Relaxed structures: SnGeSb4Te8

Sheets with different numbers of (100) layers were taken from layered SnGeSb4Te8, stacked as in the bulk. Indices refer to the conventional cell of the ordered crystal (Cm). On the hexagonal axes of the simpler crystal in which Ge and Sn aren't told apart, (100) is of the type {0001}. Each sheet stands free in vacuum, and its atoms and in-plane lattice relaxed.

SnGeSb4Te8 (Cm), relaxed in rVV10:
{"group": "Cm", "cell": {"a": 28.238, "b": 4.391, "c": 7.613, "beta": 95.18}, "sites": [["Ge", "2a", 0.352, 0, 0.7813], ["Sb", "2a", 0.1417, 0.5, 0.2137], ["Sb", "2a", 0.1419, 0, 0.7141], ["Sb", "2a", 0.4974, 0, 0.5008], ["Sb", "2a", 0.4995, 0.5, 0.0007], ["Sn", "2a", 0.3554, 0.5, 0.2859], ["Te", "2a", 0.0677, 0, 0.357], ["Te", "2a", 0.0682, 0.5, 0.8551], ["Te", "2a", 0.2019, 0.5, 0.5673], ["Te", "2a", 0.2022, 0, 0.0674], ["Te", "2a", 0.2987, 0, 0.4435], ["Te", "2a", 0.3008, 0.5, 0.9218], ["Te", "2a", 0.4358, 0.5, 0.6495], ["Te", "2a", 0.4369, 0, 0.1421]]}

A sheet of SnGeSb4Te8 (Cm), 1 layer, relaxed in rVV10:
14
Lattice="4.3416 0 0 0 7.5271 0 0 0 24.3479" pbc="T T F"
Te 2.171 3.654 6.402
Te 0 0.097 6.476
Ge 2.171 1.27 7.926
Sn 0 5.004 7.97
Te 0 2.484 10.36
Te 2.171 6.29 10.381
Sb 0 0.008 12.133
Sb 2.171 3.766 12.101
Te 2.171 1.255 14.149
Te 0 5.005 14.139
Sb 0 2.519 16.198
Sb 2.171 6.281 16.192
Te 2.171 3.769 17.915
Te 0 7.524 17.912

A sheet of SnGeSb4Te8 (Cm), 2 layers, relaxed in rVV10:
28
Lattice="4.3641 0 0 0 7.5778 0 0 0 38.4095" pbc="T T F"
Te 0 0.095 6.446
Te 2.182 3.667 6.379
Ge 2.182 1.266 7.89
Sn 0 5.034 7.925
Te 0 2.488 10.293
Te 2.182 6.318 10.314
Sb 2.182 3.766 12.02
Sb 0 7.561 12.052
Te 2.182 1.258 14.048
Te 0 5.037 14.044
Sb 0 2.525 16.084
Sb 2.182 6.315 16.089
Te 0 0.001 17.815
Te 2.182 3.788 17.797
Te 0 4.971 20.597
Te 2.182 1.354 20.654
Ge 0 2.55 22.098
Sn 2.182 6.314 22.182
Te 0 0.039 24.531
Te 2.182 3.773 24.504
Sb 0 5.071 26.232
Sb 2.182 1.287 26.279
Te 2.182 6.317 28.244
Te 0 2.545 28.259
Sb 0 0.027 30.294
Sb 2.182 3.818 30.307
Te 2.182 1.278 31.991
Te 0 5.075 32
